Relaxed structures: Zn5SSe2Te2

Films of Zn5SSe2Te2 with (11-20) faces were cut to different thicknesses. Each has the bulk's composition, and bare surfaces. Indices refer to the conventional cell of the ordered crystal (R3m). The in-plane lattice was held at the bulk's, and all atoms relaxed.

The (11-20) surface of Zn5SSe2Te2 (R3m), 4.1 Å film, relaxed in PBE (VASP):
20
Lattice="17.0864 0 0 -1.0075 7.1153 0 0 0 15.0745" pbc="T T F"
Te 11.224 0.315 6.118
Te 4.15 1.556 6.098
Se 7.177 4.493 6.376
Se 0.114 5.755 6.389
S 14.264 3.09 6.646
Zn 13.518 0.979 7.196
Zn 6.426 2.308 7.173
Zn 9.36 5.198 7.198
Zn 2.294 6.454 7.224
Zn 16.394 3.651 7.3
Zn 16.898 0.093 7.774
Zn 9.864 1.64 7.877
Zn 2.797 2.897 7.851
Zn 13.014 4.536 7.878
Zn 5.922 5.866 7.901
S 13.76 6.648 8.428
Se 7.68 0.935 8.699
Se 0.618 2.197 8.686
Te 10.72 3.872 8.957
Te 3.646 5.114 8.976

The (11-20) surface of Zn5SSe2Te2 (R3m), 6.2 Å film, relaxed in PBE (VASP):
30
Lattice="17.0864 0 0 -1.0075 7.1153 0 0 0 17.149" pbc="T T F"
Te 11.173 0.44 6.187
Te 3.994 1.782 6.175
Se 7.045 4.607 6.404
Se -0.147 5.966 6.416
S 14.211 3.119 6.604
Zn 9.345 5.187 6.839
Zn 2.16 6.534 6.852
Zn 13.599 0.932 7.04
Zn 6.434 2.315 6.954
Zn 16.384 3.693 7.018
Se 7.691 0.945 8.574
Zn 10.216 1.231 8.574
Se 0.578 2.287 8.574
Zn 3.085 2.582 8.574
Te 10.743 3.837 8.574
Zn 13.39 4.172 8.574
Te 3.589 5.194 8.574
Zn 6.256 5.548 8.574
S 13.709 6.644 8.574
Zn 16.096 6.915 8.574
Zn 13.599 0.932 10.109
Zn 16.384 3.693 10.131
Zn 6.434 2.315 10.195
Zn 9.345 5.187 10.31
Zn 2.16 6.534 10.297
S 14.211 3.119 10.544
Se 7.045 4.607 10.745
Se -0.147 5.966 10.733
Te 11.173 0.44 10.962
Te 3.994 1.782 10.974

The (11-20) surface of Zn5SSe2Te2 (R3m), 8.3 Å film, relaxed in PBE (VASP):
40
Lattice="17.0864 0 0 -1.0075 7.1153 0 0 0 19.2234" pbc="T T F"
Te 3.985 1.77 6.049
Te 11.223 0.421 6.074
Se 7.051 4.619 6.396
Se -0.137 5.956 6.407
S 14.176 3.132 6.696
Zn 9.335 5.24 6.904
Zn 2.148 6.579 6.922
Zn 6.358 2.357 7.008
Zn 13.551 0.95 7.174
Zn 16.334 3.735 7.15
Zn 10.108 1.317 8.303
Zn 2.98 2.657 8.332
Zn 6.213 5.627 8.475
Zn 16.07 6.984 8.465
Se 7.635 1.004 8.598
Zn 13.328 4.245 8.562
Te 3.564 5.226 8.63
Se 0.517 2.329 8.662
Te 10.682 3.88 8.655
S 13.707 6.681 8.653
Te 11.186 0.322 10.568
Te 4.068 1.668 10.593
S 14.21 3.123 10.571
Se 7.131 4.561 10.625
Se 0.013 5.887 10.562
Zn 13.831 0.688 10.662
Zn 6.717 2.069 10.748
Zn 16.574 3.427 10.758
Zn 9.604 4.874 10.921
Zn 2.476 6.214 10.891
Zn 13.047 4.507 12.049
Zn 16.838 0.177 12.073
Zn 5.854 5.915 12.216
Zn 9.839 1.683 12.319
Zn 2.652 3.021 12.302
S 13.673 6.69 12.528
Se 7.555 1.062 12.828
Se 0.366 2.399 12.816
Te 10.72 3.979 13.149
Te 3.481 5.328 13.174
